Relaxed structures: Ag2CdSnSSe3

In Ag2CdSnSSe3, one Se atom in 12 (site 2 of 2) was replaced by Te or I. All runs used one cell of 32 atoms, in which the atoms and the lattice relaxed.

Ag2CdSnSSe3 (Cm), relaxed in r2SCAN+D3(BJ):
{"group": "Cm", "cell": {"a": 8.291, "b": 8.402, "c": 7.37, "beta": 123.96}, "sites": [["Ag", "4b", 0.4982, 0.2665, 0.0008], ["Cd", "2a", 0.4913, 0, 0.4817], ["S", "2a", 0.1189, 0, 0.2534], ["Se", "2a", 0.1277, 0.5, 0.2299], ["Se", "4b", 0.1174, 0.2432, 0.7356], ["Sn", "2a", 0.498, 0.5, 0.4876]]}

Ag2CdSnSSe3 (Cm), relaxed in HSE06:
{"group": "Cm", "cell": {"a": 8.365, "b": 8.463, "c": 7.445, "beta": 123.91}, "sites": [["Ag", "4b", 0.4997, 0.2641, 0.9998], ["Cd", "2a", 0.4886, 0, 0.4827], ["S", "2a", 0.117, 0, 0.2548], ["Se", "2a", 0.1306, 0.5, 0.2365], ["Se", "4b", 0.117, 0.2418, 0.7323], ["Sn", "2a", 0.4976, 0.5, 0.4871]]}

Te substituting for Se (site 2 of 2) in Ag2CdSnSSe3 (Cm), 1 in 12, relaxed in r2SCAN:
32
Lattice="0.0015 8.5093 0.0102 -8.3358 -4.2489 6.1611 8.4001 -4.2459 6.1531" pbc="T T T"
Se 0.108 4.232 1.41
S -0.087 -0.013 1.511
Cd 2.1 0.056 2.869
Sn -2.026 -0.016 3.003
Cd -2.056 4.246 2.992
Sn 2.149 4.224 2.968
Se -2.079 -2.071 4.521
Se -2.059 2.047 4.52
Se 2.116 2.172 4.484
Te 2.116 -2.127 4.645
Ag 8.385 -2.256 6.145
Ag -4.176 -1.994 6.143
Ag 4.188 2.024 6.135
Ag 0.04 2.297 6.136
Ag -4.159 1.979 6.161
Ag -0.112 -2.211 6.294
Ag 4.339 -1.956 6.297
Se -4.015 -4.257 7.537
Se 4.337 -4.26 7.6
Se 0.133 0.067 7.622
S -0.045 -4.265 7.733
S -4.206 -0.019 7.695
S 4.169 0.075 7.753
Cd 2.131 -4.241 9.127
Cd -2.072 -0.004 9.145
Sn -2.026 -4.264 9.161
Sn 2.179 0.019 9.173
Se 2.141 -6.43 10.677
Se -2.032 -6.322 10.676
Se -2.037 -2.201 10.677
Se 2.154 -2.052 10.676
Ag 0.058 -2.009 12.313

Te substituting for Se (site 2 of 2) in Ag2CdSnSSe3 (Cm), 1 in 12, relaxed in PBEsol:
32
Lattice="0.0044 8.4698 0.0098 -8.2918 -4.2322 6.0347 8.3528 -4.2235 6.0268" pbc="T T T"
Se 0.09 4.213 1.343
S -0.069 -0.008 1.434
Cd 2.083 0.064 2.803
Sn -2.008 -0.015 2.944
Cd -2.043 4.225 2.93
Sn 2.142 4.202 2.9
Se 2.105 2.148 4.43
Se -2.054 -2.082 4.466
Se -2.052 2.057 4.465
Te 2.104 -2.099 4.569
Ag -4.146 -1.996 6.01
Ag -4.138 1.977 6.043
Ag 4.169 2.024 6.013
Ag 8.349 2.229 6.033
Ag 0.036 2.276 6.012
Ag -0.095 -2.199 6.18
Ag 4.301 -1.952 6.179
Se -4.015 -4.237 7.346
Se 4.296 -4.239 7.413
Se 0.113 0.068 7.433
S -0.031 -4.25 7.536
S -4.164 -0.023 7.491
S 4.168 0.079 7.555
Cd 2.113 -4.221 8.938
Sn -2.018 -4.245 8.977
Cd -2.068 -0.007 8.955
Sn 2.171 0.016 8.986
Se 2.128 -6.383 10.492
Se -2.034 -6.314 10.494
Se -2.025 -2.171 10.496
Se 2.141 -2.065 10.494
Ag 0.044 -6.466 12.047

Te substituting for Se (site 2 of 2) in Ag2CdSnSSe3 (Cm), 1 in 12, relaxed in r2SCAN+D3(BJ):
32
Lattice="0.002 8.4592 0.011 -8.2819 -4.2238 6.1262 8.3445 -4.2199 6.1172" pbc="T T T"
Se 0.109 4.208 1.394
S -0.081 -0.018 1.5
Cd 2.096 0.048 2.845
Sn -2.012 -0.02 2.987
Cd -2.033 4.217 2.975
Sn 2.135 4.204 2.957
Se -2.074 -2.067 4.499
Se -2.048 2.034 4.498
Se 2.098 2.152 4.457
Te 2.1 -2.109 4.63
Ag 8.326 -2.246 6.116
Ag -4.159 -1.977 6.113
Ag -4.136 1.959 6.124
Ag 4.149 2.013 6.098
Ag 0.039 2.296 6.099
Ag -0.127 -2.193 6.263
Ag 4.317 -1.933 6.267
Se -3.986 -4.236 7.481
Se 4.31 -4.233 7.546
Se 0.133 0.076 7.569
S -0.038 -4.236 7.687
S -4.173 -0.018 7.653
S 4.149 0.084 7.71
Sn -2.013 -4.241 9.11
Cd 2.125 -4.215 9.071
Cd -2.051 -0.006 9.093
Sn 2.164 0.022 9.122
Se 2.12 -6.385 10.62
Se -2.02 -6.29 10.619
Se -2.03 -2.186 10.62
Se 2.137 -2.043 10.617
Ag 0.051 -1.995 12.239

Te substituting for Se (site 2 of 2) in Ag2CdSnSSe3 (Cm), 1 in 12, relaxed in HSE06:
32
Lattice="0.0012 8.5183 0.0079 -8.3535 -4.2548 6.1979 8.4181 -4.2524 6.1897" pbc="T T T"
Se 0.106 4.237 1.444
S -0.101 -0.006 1.533
Cd 2.085 0.067 2.9
Sn -2.032 -0.011 3.018
Sn 2.153 4.226 2.979
Cd -2.079 4.256 3.01
Se -2.068 -2.061 4.53
Se -2.058 2.046 4.528
Se 2.129 2.19 4.502
Te 2.125 -2.137 4.644
Ag -4.163 -2.015 6.171
Ag -4.156 2 6.191
Ag 4.214 2.034 6.174
Ag 0.045 2.265 6.174
Ag -0.086 -2.22 6.32
Ag 4.34 -1.984 6.318
Se -4.029 -4.26 7.619
Se 4.343 -4.267 7.676
S -4.229 -0.019 7.746
Se 0.135 0.05 7.694
S -0.059 -4.277 7.79
S 4.162 0.059 7.805
Sn -2.031 -4.267 9.215
Cd 2.118 -4.248 9.189
Cd -2.092 -0.001 9.199
Sn 2.183 0.016 9.225
Se 2.156 -6.449 10.726
Se -2.035 -6.319 10.723
Se -2.037 -2.209 10.722
Se 2.163 -2.047 10.724
Ag 0.058 -6.498 12.367
Ag 0.064 -2.025 12.382

I substituting for Se (site 2 of 2) in Ag2CdSnSSe3 (Cm), 1 in 12, relaxed in r2SCAN:
32
Lattice="0.0032 8.548 0.0433 -8.3287 -4.2466 6.1814 8.3912 -4.2402 6.1734" pbc="T T T"
Ag -0.003 6.47 0.043
Se 0.038 4.182 1.346
S -0.088 -0.034 1.491
Cd 2.09 0.31 2.768
Sn 2.149 4.282 2.922
Sn -2.004 -0.025 3.029
Cd -2.027 4.245 3
Se -1.945 -2.111 4.518
Se -2.068 2.047 4.535
Se 2.121 2.223 4.549
I 2.131 -1.837 4.756
Ag -4.065 -2.052 6.088
Ag 4.211 2.041 6.14
Ag 0.023 2.369 6.135
Ag -4.167 1.963 6.19
Ag -0.243 -2.115 6.557
Ag 4.521 -1.933 6.568
Se -4.025 -4.299 7.543
S -4.148 -0.073 7.641
Se 4.327 -4.303 7.655
Se 0.124 0.187 7.716
S -0.053 -4.282 7.773
S 4.166 0.164 7.845
Sn -2.051 -4.274 9.203
Cd 2.116 -4.242 9.201
Cd -2.109 -0.013 9.166
Sn 2.172 0.067 9.261
Se -2.152 -6.364 10.687
Se -2.02 -2.201 10.708
Se 2.139 -2.034 10.728
Se 2.141 -6.433 10.757
Ag -0.051 -6.536 12.266

I substituting for Se (site 2 of 2) in Ag2CdSnSSe3 (Cm), 1 in 12, relaxed in PBEsol:
32
Lattice="0.0028 8.5049 0.0282 -8.298 -4.2349 6.045 8.3626 -4.2295 6.0396" pbc="T T T"
Ag 0.002 6.454 0.032
Se 0.022 4.194 1.292
S -0.077 -0.019 1.409
Cd 2.078 0.263 2.69
Sn 2.147 4.179 2.848
Cd -2.031 4.24 2.934
Sn -2 -0.013 2.961
Se -1.954 -2.101 4.465
Se -2.072 2.072 4.469
Se 2.109 2.131 4.497
I 2.124 -1.912 4.616
Ag -4.07 -2.039 5.971
Ag 4.206 2.024 6.001
Ag 0.007 2.325 5.999
Ag -4.158 1.963 6.053
Ag -0.184 -2.134 6.386
Ag 4.442 -1.953 6.4
Se -4.021 -4.276 7.334
S -4.108 -0.056 7.441
Se 4.291 -4.294 7.451
Se 0.108 0.155 7.498
S -0.029 -4.274 7.56
S 4.175 0.139 7.619
Sn -2.036 -4.253 9.001
Cd 2.107 -4.234 8.991
Cd -2.09 -0.009 8.966
Sn 2.171 0.049 9.043
Se -2.126 -6.345 10.499
Se -2.004 -2.168 10.509
Se 2.134 -2.059 10.522
Se 2.137 -6.393 10.553
Ag -0.025 -6.489 12.013

I substituting for Se (site 2 of 2) in Ag2CdSnSSe3 (Cm), 1 in 12, relaxed in r2SCAN+D3(BJ):
32
Lattice="0.0038 8.4831 0.0521 -8.2657 -4.2084 6.15 8.3265 -4.2009 6.1413" pbc="T T T"
Ag 0 6.409 0.073
Se 0.045 4.116 1.327
S -0.079 -0.04 1.488
Cd 2.082 0.338 2.757
Sn 2.133 4.302 2.906
Sn -1.988 -0.035 3.019
Cd -1.994 4.202 2.987
Se -1.896 -2.113 4.499
Se -2.072 2.026 4.523
Se 2.104 2.25 4.523
I 2.115 -1.775 4.762
Ag -4.013 -2.049 6.032
Ag 4.179 2.034 6.094
Ag 0.012 2.391 6.082
Ag -4.154 1.938 6.177
Ag -0.235 -2.073 6.561
Ag 4.48 -1.903 6.572
Se -3.997 -4.271 7.497
Se 4.292 -4.275 7.61
S -4.116 -0.096 7.598
S -0.046 -4.244 7.734
Se 0.122 0.23 7.677
S 4.142 0.196 7.816
Cd -2.093 -0.016 9.12
Sn -2.037 -4.243 9.158
Cd 2.107 -4.199 9.158
Sn 2.154 0.085 9.224
Se -2.178 -6.324 10.633
Se 2.12 -6.367 10.718
Se -1.991 -2.181 10.662
Se 2.114 -2.01 10.681
Ag -0.085 -6.509 12.173

I substituting for Se (site 2 of 2) in Ag2CdSnSSe3 (Cm), 1 in 12, relaxed in HSE06:
32
Lattice="0.0024 8.5654 0.0374 -8.3499 -4.2589 6.2192 8.4142 -4.2541 6.2122" pbc="T T T"
Se 0.039 4.21 1.385
S -0.1 -0.026 1.513
Cd 2.08 0.301 2.797
Sn 2.157 4.268 2.943
Sn -2.008 -0.015 3.042
Cd -2.048 4.264 3.016
Se -1.967 -2.093 4.527
Se -2.051 2.049 4.541
Se 2.131 2.215 4.571
I 2.136 -1.857 4.749
Ag -4.086 -2.054 6.134
Ag -4.15 1.983 6.215
Ag 4.222 2.047 6.195
Ag 0.038 2.311 6.198
Ag -0.216 -2.147 6.545
Ag 4.5 -1.956 6.556
Se -4.034 -4.299 7.621
Se 4.344 -4.305 7.729
S -4.165 -0.058 7.701
S -0.067 -4.299 7.836
Se 0.131 0.138 7.787
S 4.164 0.134 7.9
Cd -2.123 -0.008 9.222
Sn -2.057 -4.281 9.259
Cd 2.111 -4.257 9.261
Sn 2.181 0.05 9.313
Se -2.134 -6.362 10.738
Se 2.154 -6.465 10.799
Se -2.038 -2.214 10.754
Se 2.156 -2.04 10.781
Ag -0.023 -6.521 12.35
Ag 0.056 -2.037 12.45
